Crystal record: Cr2Cl3Br3 (R3)

The starting structure is that of CrCl3 (R-3), with half of the Cl replaced by Br in one ordered arrangement.

How was it computed?
The geometry is from rev-vdW-DF2 (VASP, 500 eV cutoff) under symmetry constraints. Single-point runs followed with MS2 (VASP).

Computing times, on virtual CPUs of a shared server
Method | k-points | One run
rev-vdW-DF2 (VASP) | 5×5×5 | 4.9 min on 6 CPUs
MS2 (VASP) | 5×5×5 | 11 min on 1 CPU
One run is the wall time to compute the 8-atom cell from scratch, at fixed geometry with those k-points, plus any analysis of its bands, orbitals and charges, which differs between methods.

The formation energy's elemental references include the Br2 molecule. The spins were started parallel, and another order may lie lower.

Where are the atoms?
The crystal is trigonal (R3). Its primitive cell in extended XYZ format, in Å:
8
Lattice="3.0754 1.7756 5.8868 -3.0754 1.7756 5.8868 0 -3.5511 5.8868" pbc="T T T"
Cl 1.96 -0.165 7.25
Cl -1.123 -1.615 7.25
Cl -0.838 1.78 7.25
Cr 0 0 5.944
Cr 0 0 11.822
Br 1.058 1.729 10.376
Br 0.968 -1.781 10.376
Br -2.026 0.052 10.376

Cr has 3 Br at 2.49 and 3 Cl at 2.36 Å.

What does the calculation predict?
Property | rev-vdW-DF2 | MS2
Band gap (eV) | 1.42 | 2.57
Formation energy (eV/atom) | −1.146 | n/a
Spin moment per atom (μB) | 0.75 | 0.75
Volume per atom (Å³) | 24.11 | n/a
Harmonic-mean hole mass (m_e) | 2.79 | n/a
Highest TO phonon at Γ (cm⁻¹) | 332 | n/a

In rev-vdW-DF2 the valence edge is mainly Cr d and Br p; the conduction edge is mainly Cr d.

What is known of its stability?
At 0 K, rev-vdW-DF2 finds no imaginary vibration at the zone centre.